Relaxed structures: Si3Ge2Sn

Films of Si3Ge2Sn with (100) faces were cut to different thicknesses. Hydrogen caps every broken bond. Indices refer to the conventional cell of the ordered crystal (Imm2). On the tetragonal axes of the simpler crystal in which Si and Ge aren't told apart, (100) is of the type {100}. The in-plane lattice was held at the bulk's, and all atoms relaxed.

The (100) surface of Si3Ge2Sn (Imm2), 4.1 Å film, hydrogen-capped, relaxed in PBE (GPAW):
24
Lattice="17.3076 0 0 0 4.0703 0 0 0 17.7535" pbc="T T F"
H 16.335 2.035 6.401
H 8.002 0 6.544
H 4.839 2.035 6.502
H 2.406 0 6.574
H 13.792 0 6.823
H 10.727 2.035 6.836
Si 1.567 0 7.824
Ge 7.099 0 7.823
Sn 0.021 2.035 7.818
Ge 5.708 2.035 7.805
Si 12.901 0 8.036
Si 11.624 2.035 8.046
Si 2.97 0 9.708
Si 4.247 2.035 9.717
Sn 8.675 0 9.935
Ge 14.362 0 9.949
Si 10.221 2.035 9.93
Ge 15.753 2.035 9.931
H 2.073 0 10.918
H 5.138 2.035 10.931
H 11.06 2.035 11.179
H 16.656 2.035 11.21
H 13.493 0 11.251
H 7.682 0 11.352

The (100) surface of Si3Ge2Sn (Imm2), 6.1 Å film, hydrogen-capped, relaxed in PBE (GPAW):
30
Lattice="17.3076 0 0 0 4.0703 0 0 0 19.7859" pbc="T T F"
H 16.504 2.035 6.321
H 7.856 0 6.479
H 13.795 0 6.719
H 4.712 2.035 6.662
H 2.534 0 6.752
H 10.696 2.035 6.763
Ge 7.052 0 7.824
Sn 0.073 2.035 7.816
Si 1.621 0 7.95
Si 12.899 0 7.93
Ge 5.658 2.035 7.913
Si 11.619 2.035 7.955
Si 2.957 0 9.893
Sn 8.703 0 9.893
Ge 14.31 0 9.893
Si 4.267 2.035 9.893
Si 10.278 2.035 9.893
Ge 15.738 2.035 9.893
Si 1.621 0 11.836
Si 11.619 2.035 11.831
Si 12.899 0 11.856
Ge 5.658 2.035 11.873
Ge 7.052 0 11.962
Sn 0.073 2.035 11.97
H 2.534 0 13.034
H 10.696 2.035 13.023
H 13.795 0 13.067
H 4.712 2.035 13.123
H 7.856 0 13.307
H 16.504 2.035 13.464

The (100) surface of Si3Ge2Sn (Imm2), 8.1 Å film, hydrogen-capped, relaxed in PBE (GPAW):
36
Lattice="17.3076 0 0 0 4.0703 0 0 0 21.8183" pbc="T T F"
H 16.605 2.035 6.255
H 7.793 0 6.438
H 13.767 0 6.717
H 4.66 2.035 6.703
H 2.607 0 6.808
H 10.666 2.035 6.795
Ge 7.022 0 7.804
Sn 0.118 2.035 7.782
Si 12.879 0 7.935
Ge 5.631 2.035 7.935
Si 1.661 0 7.98
Si 11.604 2.035 7.975
Ge 15.75 2.035 9.831
Sn 8.686 0 9.863
Ge 14.32 0 9.879
Si 4.276 2.035 9.946
Si 10.266 2.035 9.919
Si 2.96 0 9.955
Si 1.613 0 11.9
Si 12.929 0 11.872
Ge 5.666 2.035 11.939
Si 11.614 2.035 11.864
Ge 7.096 0 11.987
Sn 0.032 2.035 11.956
Si 2.951 0 13.843
Si 10.314 2.035 13.838
Ge 14.284 0 13.883
Si 4.226 2.035 13.883
Sn 8.772 0 14.037
Ge 15.676 2.035 14.014
H 2.012 0 15.024
H 11.261 2.035 15.011
H 13.314 0 15.115
H 5.113 2.035 15.101
H 16.447 2.035 15.38
H 7.952 0 15.563
